Relaxed structures: MgCd3O4

In MgCd3O4, every Mg atom was replaced by Ca, Mn or Zn. Each began in the structure of MgCd3O4, and the atoms and the lattice relaxed within its symmetry.

MgCd3O4 (Pmmm), relaxed in r2SCAN:
{"group": "Pmmm", "cell": {"a": 3.233, "b": 4.614, "c": 6.56}, "sites": [["Cd", "1c", 0, 0, 0.5], ["Cd", "2t", 0.5, 0.5, 0.2448], ["Mg", "1a", 0, 0, 0], ["O", "1e", 0, 0.5, 0], ["O", "1g", 0, 0.5, 0.5], ["O", "2s", 0.5, 0, 0.2247]]}

MgCd3O4 (Pmmm), relaxed in HSE06:
{"group": "Pmmm", "cell": {"a": 3.235, "b": 4.611, "c": 6.553}, "sites": [["Cd", "1c", 0, 0, 0.5], ["Cd", "2t", 0.5, 0.5, 0.2443], ["Mg", "1a", 0, 0, 0], ["O", "1e", 0, 0.5, 0], ["O", "1g", 0, 0.5, 0.5], ["O", "2s", 0.5, 0, 0.2255]]}

MgCd3O4 (Pmmm), relaxed in HSEsol:
{"group": "Pmmm", "cell": {"a": 3.205, "b": 4.567, "c": 6.488}, "sites": [["Cd", "1c", 0, 0, 0.5], ["Cd", "2t", 0.5, 0.5, 0.2447], ["Mg", "1a", 0, 0, 0], ["O", "1e", 0, 0.5, 0], ["O", "1g", 0, 0.5, 0.5], ["O", "2s", 0.5, 0, 0.2264]]}

CaCd3O4 (Pmmm), relaxed in PBEsol:
{"group": "Pmmm", "cell": {"a": 3.343, "b": 4.719, "c": 6.604}, "sites": [["Ca", "1a", 0, 0, 0], ["Cd", "1c", 0, 0, 0.5], ["Cd", "2t", 0.5, 0.5, 0.2516], ["O", "1e", 0, 0.5, 0], ["O", "1g", 0, 0.5, 0.5], ["O", "2s", 0.5, 0, 0.25]]}

CaCd3O4 (Pmmm), relaxed in HSE06:
{"group": "Pmmm", "cell": {"a": 3.351, "b": 4.735, "c": 6.646}, "sites": [["Ca", "1a", 0, 0, 0], ["Cd", "1c", 0, 0, 0.5], ["Cd", "2t", 0.5, 0.5, 0.2518], ["O", "1e", 0, 0.5, 0], ["O", "1g", 0, 0.5, 0.5], ["O", "2s", 0.5, 0, 0.2509]]}

CaCd3O4 (Pmmm), relaxed in HSEsol:
{"group": "Pmmm", "cell": {"a": 3.317, "b": 4.684, "c": 6.571}, "sites": [["Ca", "1a", 0, 0, 0], ["Cd", "1c", 0, 0, 0.5], ["Cd", "2t", 0.5, 0.5, 0.2517], ["O", "1e", 0, 0.5, 0], ["O", "1g", 0, 0.5, 0.5], ["O", "2s", 0.5, 0, 0.2513]]}

MnCd3O4 (Pmmm), spin-polarized, not the ground state, relaxed in PBEsol:
{"group": "Pmmm", "cell": {"a": 3.243, "b": 4.652, "c": 6.561}, "sites": [["Cd", "1c", 0, 0, 0.5], ["Cd", "2t", 0.5, 0.5, 0.2461], ["Mn", "1a", 0, 0, 0], ["O", "1e", 0, 0.5, 0], ["O", "1g", 0, 0.5, 0.5], ["O", "2s", 0.5, 0, 0.2225]]}

MnCd3O4 (Pmmm), spin-polarized, not the ground state, relaxed in HSE06:
{"group": "Pmmm", "cell": {"a": 3.279, "b": 4.656, "c": 6.573}, "sites": [["Cd", "1c", 0, 0, 0.5], ["Cd", "2t", 0.5, 0.5, 0.2462], ["Mn", "1a", 0, 0, 0], ["O", "1e", 0, 0.5, 0], ["O", "1g", 0, 0.5, 0.5], ["O", "2s", 0.5, 0, 0.2352]]}

MnCd3O4 (Pmmm), spin-polarized, not the ground state, relaxed in HSEsol:
{"group": "Pmmm", "cell": {"a": 3.245, "b": 4.608, "c": 6.504}, "sites": [["Cd", "1c", 0, 0, 0.5], ["Cd", "2t", 0.5, 0.5, 0.2464], ["Mn", "1a", 0, 0, 0], ["O", "1e", 0, 0.5, 0], ["O", "1g", 0, 0.5, 0.5], ["O", "2s", 0.5, 0, 0.2353]]}

ZnCd3O4 (Pmmm), unstable to distortion according to a learned potential, relaxed in HSE06:
{"group": "Pmmm", "cell": {"a": 3.237, "b": 4.634, "c": 6.538}, "sites": [["Cd", "1c", 0, 0, 0.5], ["Cd", "2t", 0.5, 0.5, 0.2435], ["O", "1e", 0, 0.5, 0], ["O", "1g", 0, 0.5, 0.5], ["O", "2s", 0.5, 0, 0.2273], ["Zn", "1a", 0, 0, 0]]}

ZnCd3O4 (Pmmm), unstable to distortion according to a learned potential, relaxed in HSEsol:
{"group": "Pmmm", "cell": {"a": 3.202, "b": 4.583, "c": 6.472}, "sites": [["Cd", "1c", 0, 0, 0.5], ["Cd", "2t", 0.5, 0.5, 0.2437], ["O", "1e", 0, 0.5, 0], ["O", "1g", 0, 0.5, 0.5], ["O", "2s", 0.5, 0, 0.2271], ["Zn", "1a", 0, 0, 0]]}

MnCd3O4 (Pmmm), held on the lattice of MgCd3O4, spin-polarized, relaxed in r2SCAN:
{"group": "Pmmm", "cell": {"a": 3.234, "b": 4.614, "c": 6.56}, "sites": [["Cd", "1c", 0, 0, 0.5], ["Cd", "2t", 0.5, 0.5, 0.2465], ["Mn", "1a", 0, 0, 0], ["O", "1e", 0, 0.5, 0], ["O", "1g", 0, 0.5, 0.5], ["O", "2s", 0.5, 0, 0.2312]]}

MnCd3O4 (Pmmm), held on the lattice of MgCd3O4, spin-polarized, relaxed in PBEsol:
{"group": "Pmmm", "cell": {"a": 3.23, "b": 4.601, "c": 6.542}, "sites": [["Cd", "1c", 0, 0, 0.5], ["Cd", "2t", 0.5, 0.5, 0.2464], ["Mn", "1a", 0, 0, 0], ["O", "1e", 0, 0.5, 0], ["O", "1g", 0, 0.5, 0.5], ["O", "2s", 0.5, 0, 0.2231]]}

MnCd3O4 (Pmmm), held on the lattice of MgCd3O4, spin-polarized, relaxed in HSE06:
{"group": "Pmmm", "cell": {"a": 3.235, "b": 4.611, "c": 6.553}, "sites": [["Cd", "1c", 0, 0, 0.5], ["Cd", "2t", 0.5, 0.5, 0.2463], ["Mn", "1a", 0, 0, 0], ["O", "1e", 0, 0.5, 0], ["O", "1g", 0, 0.5, 0.5], ["O", "2s", 0.5, 0, 0.235]]}

MnCd3O4 (Pmmm), held on the lattice of MgCd3O4, spin-polarized, relaxed in HSEsol:
{"group": "Pmmm", "cell": {"a": 3.205, "b": 4.566, "c": 6.488}, "sites": [["Cd", "1c", 0, 0, 0.5], ["Cd", "2t", 0.5, 0.5, 0.2465], ["Mn", "1a", 0, 0, 0], ["O", "1e", 0, 0.5, 0], ["O", "1g", 0, 0.5, 0.5], ["O", "2s", 0.5, 0, 0.2351]]}
